Relaxed structures: SnZrCl6

A uniaxial stress strained SnZrCl6 along [0001]. Positive strain is tensile. The atoms and the rest of the lattice relaxed, so that the only stress is the imposed one.

SnZrCl6 (R-3), relaxed in SOGGA (VASP):
{"group": "R-3", "cell": {"a": 6.471, "c": 17.875}, "sites": [["Cl", "18f", 0.0125, 0.6475, 0.588], ["Sn", "3b", 0, 0, 0.5], ["Zr", "3a", 0, 0, 0]]}

SnZrCl6 (R-3), relaxed in LDA (VASP):
{"group": "R-3", "cell": {"a": 6.313, "c": 17.595}, "sites": [["Cl", "18f", 0.0007, 0.634, 0.4126], ["Sn", "3b", 0, 0, 0.5], ["Zr", "3a", 0, 0, 0]]}

SnZrCl6 (R-3), -0.8% uniaxial strain along [0001], relaxed in HSE06 (our DFT code):
{"group": "R-3", "cell": {"a": 6.691, "c": 18.081}, "sites": [["Cl", "18f", 0.0062, 0.7001, 0.9218], ["Sn", "3b", 0, 0, 0.5], ["Zr", "3a", 0, 0, 0]]}

SnZrCl6 (R-3), -0.8% uniaxial strain along [0001], relaxed in PBEsol (our DFT code):
{"group": "R-3", "cell": {"a": 6.516, "c": 17.792}, "sites": [["Cl", "18f", 0.0138, 0.366, 0.5877], ["Sn", "3b", 0, 0, 0.5], ["Zr", "3a", 0, 0, 0]]}

SnZrCl6 (R-3), -0.8% uniaxial strain along [0001], relaxed in r2SCAN (our DFT code):
{"group": "R-3", "cell": {"a": 6.561, "c": 18.02}, "sites": [["Cl", "18f", 0.0142, 0.3663, 0.5881], ["Sn", "3b", 0, 0, 0.5], ["Zr", "3a", 0, 0, 0]]}

SnZrCl6 (R-3), -0.8% uniaxial strain along [0001], relaxed in SOGGA (VASP):
{"group": "R-3", "cell": {"a": 6.491, "c": 17.725}, "sites": [["Cl", "18f", 0.0128, 0.3658, 0.5876], ["Sn", "3b", 0, 0, 0.5], ["Zr", "3a", 0, 0, 0]]}

SnZrCl6 (R-3), -0.8% uniaxial strain along [0001], relaxed in LDA (CP2K):
{"group": "R-3", "cell": {"a": 6.317, "c": 17.297}, "sites": [["Cl", "18f", 0.0041, 0.3737, 0.4129], ["Sn", "3b", 0, 0, 0.5], ["Zr", "3a", 0, 0, 0]]}

SnZrCl6 (R-3), +0.8% uniaxial strain along [0001], relaxed in HSE06 (our DFT code):
{"group": "R-3", "cell": {"a": 6.646, "c": 18.372}, "sites": [["Cl", "18f", 0.0057, 0.6985, 0.9226], ["Sn", "3b", 0, 0, 0.5], ["Zr", "3a", 0, 0, 0]]}

SnZrCl6 (R-3), +0.8% uniaxial strain along [0001], relaxed in PBEsol (our DFT code):
{"group": "R-3", "cell": {"a": 6.477, "c": 18.079}, "sites": [["Cl", "18f", 0.0132, 0.6489, 0.5885], ["Sn", "3b", 0, 0, 0.5], ["Zr", "3a", 0, 0, 0]]}

SnZrCl6 (R-3), +0.8% uniaxial strain along [0001], relaxed in r2SCAN (our DFT code):
{"group": "R-3", "cell": {"a": 6.522, "c": 18.311}, "sites": [["Cl", "18f", 0.0137, 0.649, 0.5888], ["Sn", "3b", 0, 0, 0.5], ["Zr", "3a", 0, 0, 0]]}

SnZrCl6 (R-3), +0.8% uniaxial strain along [0001], relaxed in SOGGA (VASP):
{"group": "R-3", "cell": {"a": 6.453, "c": 18.011}, "sites": [["Cl", "18f", 0.0122, 0.648, 0.5884], ["Sn", "3b", 0, 0, 0.5], ["Zr", "3a", 0, 0, 0]]}

SnZrCl6 (R-3), +0.8% uniaxial strain along [0001], relaxed in LDA (CP2K):
{"group": "R-3", "cell": {"a": 6.285, "c": 17.576}, "sites": [["Cl", "18f", 0.0042, 0.3726, 0.4124], ["Sn", "3b", 0, 0, 0.5], ["Zr", "3a", 0, 0, 0]]}

SnZrCl6 (R-3), +1.6% uniaxial strain along [0001], relaxed in HSE06 (our DFT code):
{"group": "R-3", "cell": {"a": 6.625, "c": 18.518}, "sites": [["Cl", "18f", 0.0052, 0.3076, 0.923], ["Sn", "3b", 0, 0, 0.5], ["Zr", "3a", 0, 0, 0]]}

SnZrCl6 (R-3), +1.6% uniaxial strain along [0001], relaxed in PBEsol (our DFT code):
{"group": "R-3", "cell": {"a": 6.459, "c": 18.223}, "sites": [["Cl", "18f", 0.013, 0.3635, 0.5889], ["Sn", "3b", 0, 0, 0.5], ["Zr", "3a", 0, 0, 0]]}

SnZrCl6 (R-3), +1.6% uniaxial strain along [0001], relaxed in r2SCAN (our DFT code):
{"group": "R-3", "cell": {"a": 6.504, "c": 18.456}, "sites": [["Cl", "18f", 0.0135, 0.6497, 0.5892], ["Sn", "3b", 0, 0, 0.5], ["Zr", "3a", 0, 0, 0]]}

SnZrCl6 (R-3), +1.6% uniaxial strain along [0001], relaxed in SOGGA (VASP):
{"group": "R-3", "cell": {"a": 6.434, "c": 18.154}, "sites": [["Cl", "18f", 0.012, 0.3633, 0.5888], ["Sn", "3b", 0, 0, 0.5], ["Zr", "3a", 0, 0, 0]]}

SnZrCl6 (R-3), +1.6% uniaxial strain along [0001], relaxed in LDA (VASP):
{"group": "R-3", "cell": {"a": 6.28, "c": 17.877}, "sites": [["Cl", "18f", 0.0008, 0.3653, 0.412], ["Sn", "3b", 0, 0, 0.5], ["Zr", "3a", 0, 0, 0]]}

SnZrCl6 (R-3), +1.6% uniaxial strain along [0001], other dimensions held, relaxed in HSE06 (our DFT code):
{"group": "R-3", "cell": {"a": 6.67, "c": 18.518}, "sites": [["Cl", "18f", 0.0014, 0.6975, 0.923], ["Sn", "3b", 0, 0, 0.5], ["Zr", "3a", 0, 0, 0]]}

SnZrCl6 (R-3), +1.6% uniaxial strain along [0001], other dimensions held, relaxed in PBEsol (our DFT code):
{"group": "R-3", "cell": {"a": 6.496, "c": 18.223}, "sites": [["Cl", "18f", 0.0142, 0.6968, 0.9222], ["Sn", "3b", 0, 0, 0.5], ["Zr", "3a", 0, 0, 0]]}

SnZrCl6 (R-3), +1.6% uniaxial strain along [0001], other dimensions held, relaxed in r2SCAN (our DFT code):
{"group": "R-3", "cell": {"a": 6.538, "c": 18.456}, "sites": [["Cl", "18f", 0.0146, 0.3174, 0.9225], ["Sn", "3b", 0, 0, 0.5], ["Zr", "3a", 0, 0, 0]]}

SnZrCl6 (R-3), +1.6% uniaxial strain along [0001], other dimensions held, relaxed in SOGGA (VASP):
{"group": "R-3", "cell": {"a": 6.474, "c": 18.154}, "sites": [["Cl", "18f", 0.0149, 0.3182, 0.9221], ["Sn", "3b", 0, 0, 0.5], ["Zr", "3a", 0, 0, 0]]}

SnZrCl6 (R-3), +1.6% uniaxial strain along [0001], other dimensions held, relaxed in LDA (CP2K):
{"group": "R-3", "cell": {"a": 6.301, "c": 17.716}, "sites": [["Cl", "18f", 0.0021, 0.6322, 0.412], ["Sn", "3b", 0, 0, 0.5], ["Zr", "3a", 0, 0, 0]]}
